Relaxed structures: Sn2SSe3

One point defect at a time was put into Sn2SSe3: S vacancy; Se vacancy (site 2 of 3). The perfect cell has 24 atoms. Its lattice was held, and the atoms relaxed.

A neutral S vacancy in Sn2SSe3 (P3m1), 24-atom cell, relaxed in PBE+D3(BJ) (VASP):
23
Lattice="7.5968 0 0 -3.7984 6.5791 0 0 0 11.908" pbc="T T T"
Se 3.762 2.184 1.537
Se -1.914 5.51 1.537
Se 1.841 5.511 1.543
Se -0.081 2.234 1.558
Se 1.931 1.072 4.351
Se 5.778 1.086 4.545
Se 4.217 4.138 4.454
Se 0.044 4.314 4.545
Sn 2.124 3.347 5.793
Sn 3.857 6.347 5.793
Sn 0.018 6.563 6.058
Sn -1.716 3.178 6.658
S 1.97 5.436 7.428
S 3.469 2.156 7.537
S -2.037 5.778 7.537
Se 5.643 1.135 10.207
Se -0.066 4.406 10.207
Se 1.779 1.16 10.257
Se 3.737 4.416 10.252
Sn 3.736 0.031 11.797
Sn 5.636 3.32 11.833
Sn 7.536 0.031 11.867
Sn 1.837 3.319 11.867

A neutral Se vacancy (site 2 of 3) in Sn2SSe3 (P3m1), 24-atom cell, relaxed in PBE+D3(BJ) (VASP):
23
Lattice="7.5968 0 0 -3.7984 6.5791 0 0 0 11.908" pbc="T T T"
Sn 3.784 0.002 0.011
Sn -1.684 3.159 0.51
Se 3.477 2.201 1.639
Se 1.912 5.469 1.555
Se -2.072 5.747 1.639
Se 5.643 1.133 4.412
Se -0.064 4.406 4.412
Se 3.746 4.41 4.45
Se 1.796 1.15 4.452
Sn 3.742 0.026 6.002
Sn 5.645 3.314 6.034
Sn 7.539 0.026 6.053
Sn 1.842 3.317 6.053
S -0.073 2.229 7.493
S 3.763 2.183 7.479
S -1.914 5.509 7.479
S 1.85 5.505 7.481
Se 1.894 1.093 10.22
Se 5.727 1.077 10.347
Se 4.172 4.164 10.311
Se 0.027 4.361 10.347
Sn 2.069 3.369 11.654
Sn 3.81 6.383 11.654
